Relaxed structures: HfSnS4

Hydrostatic pressure was applied to HfSnS4. The atoms and the lattice relaxed at each pressure.

HfSnS4 (P-4m2), at 1.5 GPa, relaxed in PBEsol (VASP):
{"group": "P-4m2", "cell": {"a": 4.305, "c": 6.617}, "sites": [["Hf", "1a", 0, 0, 0], ["S", "2g", 0, 0.5, 0.1773], ["S", "2g", 0, 0.5, 0.7002], ["Sn", "1c", 0.5, 0.5, 0.5]]}

HfSnS4 (P-4m2), at 3 GPa, relaxed in PBEsol (VASP):
{"group": "P-4m2", "cell": {"a": 4.287, "c": 6.559}, "sites": [["Hf", "1a", 0, 0, 0], ["S", "2g", 0, 0.5, 0.1793], ["S", "2g", 0, 0.5, 0.7016], ["Sn", "1c", 0.5, 0.5, 0.5]]}

HfSnS4 (P-4m2), at 6 GPa, relaxed in PBEsol (VASP):
{"group": "P-4m2", "cell": {"a": 4.255, "c": 6.464}, "sites": [["Hf", "1a", 0, 0, 0], ["S", "2g", 0, 0.5, 0.1826], ["S", "2g", 0, 0.5, 0.7037], ["Sn", "1c", 0.5, 0.5, 0.5]]}
